Relaxed structures: CsPbI3

Hydrostatic pressure was applied to CsPbI3. The atoms and the lattice relaxed at each pressure.

CsPbI3 (Pm-3m), at 0.5 GPa, relaxed in PBEsol (VASP):
{"group": "Pm-3m", "cell": {"a": 6.205}, "sites": [["Cs", "1b", 0.5, 0.5, 0.5], ["I", "3d", 0, 0, 0.5], ["Pb", "1a", 0, 0, 0]]}

CsPbI3 (Pm-3m), at 1 GPa, relaxed in PBEsol (VASP):
{"group": "Pm-3m", "cell": {"a": 6.155}, "sites": [["Cs", "1b", 0.5, 0.5, 0.5], ["I", "3d", 0, 0, 0.5], ["Pb", "1a", 0, 0, 0]]}

CsPbI3 (Pm-3m), at 2 GPa, relaxed in PBEsol (VASP):
{"group": "Pm-3m", "cell": {"a": 6.072}, "sites": [["Cs", "1b", 0.5, 0.5, 0.5], ["I", "3d", 0, 0, 0.5], ["Pb", "1a", 0, 0, 0]]}
